Relaxed structures: InAs

In InAs, one As atom in 16 was replaced by N or Te. All runs used one cell of 32 atoms, in which the atoms and the lattice relaxed.

N substituting for As in InAs (Fm-3m), 1 in 16, relaxed in r2SCAN:
32
Lattice="5.6609 5.6609 5.7338 5.6411 -5.6081 5.7005 5.6081 -5.6411 -5.7005" pbc="T T T"
In 5.621 -5.628 -5.648
As 5.628 -5.621 -2.797
N 8.519 -2.73 -2.454
As 8.443 -5.666 -0.172
As 5.583 -2.806 -0.172
In 8.441 -2.808 -0.191
In 5.634 -5.615 0.033
In 11.275 -5.607 0.059
In 5.643 0.026 0.059
As 11.3 -8.425 0.232
As 2.825 0.051 0.232
As 8.446 -2.804 2.655
In 8.498 -5.688 2.755
In 5.561 -2.751 2.755
In 11.302 -2.739 2.846
In 8.511 0.052 2.846
In 11.839 -8.351 2.867
As 11.201 -5.554 2.921
As 5.772 -5.477 2.901
As 5.695 -0.048 2.921
In 2.899 0.59 2.867
In 8.404 -2.845 5.367
As 14.097 -5.608 5.683
In 14.067 -2.796 5.679
As 5.641 2.848 5.683
In 8.453 2.817 5.679
As 11.135 -2.771 5.831
As 8.478 -0.114 5.831
As 13.712 -2.785 8.528
As 8.465 2.462 8.528
In 10.93 -2.708 8.588
In 8.541 -0.32 8.588

N substituting for As in InAs (Fm-3m), 1 in 16, relaxed in PBEsol:
32
Lattice="5.6407 5.6407 5.6843 5.6179 -5.5769 5.6432 5.5769 -5.6179 -5.6432" pbc="T T T"
In 5.596 -5.599 -5.587
As 5.628 -5.567 -2.756
N 8.466 -2.729 -2.459
In 8.391 -2.804 -0.209
As 8.419 -5.638 -0.127
As 5.557 -2.776 -0.127
In 5.624 -5.571 0.06
In 11.227 -5.556 0.08
In 5.639 0.032 0.08
As 11.238 -8.37 0.169
As 2.824 0.043 0.169
As 8.397 -2.798 2.593
In 11.745 -8.324 2.83
In 8.467 -5.66 2.786
In 5.535 -2.728 2.786
In 11.243 -2.714 2.844
In 8.481 0.048 2.844
In 2.871 0.55 2.83
As 5.713 -5.482 2.873
As 11.193 -5.541 2.904
As 5.654 -0.002 2.904
In 8.375 -2.82 5.337
As 14.052 -5.568 5.647
In 14.007 -2.771 5.609
In 8.424 2.812 5.609
As 5.627 2.857 5.647
As 11.106 -2.741 5.751
As 8.454 -0.089 5.751
As 13.642 -2.765 8.434
As 8.429 2.447 8.434
In 10.845 -2.701 8.502
In 8.494 -0.35 8.502

Te substituting for As in InAs (Fm-3m), 1 in 16, relaxed in r2SCAN:
{"group": "Im-3m", "cell": {"a": 11.436}, "sites": [["As", "6b", 0, 0, 0.5], ["As", "24h", 0, 0.2498, 0.2498], ["In", "8c", 0.25, 0.25, 0.25], ["In", "12d", 0, 0.25, 0.5], ["In", "12e", 0, 0, 0.2609], ["Te", "2a", 0, 0, 0]]}

Te substituting for As in InAs (Fm-3m), 1 in 16, relaxed in PBEsol:
{"group": "Im-3m", "cell": {"a": 11.373}, "sites": [["As", "6b", 0, 0, 0.5], ["As", "24h", 0, 0.2498, 0.2498], ["In", "8c", 0.25, 0.25, 0.25], ["In", "12d", 0, 0.25, 0.5], ["In", "12e", 0, 0, 0.2603], ["Te", "2a", 0, 0, 0]]}
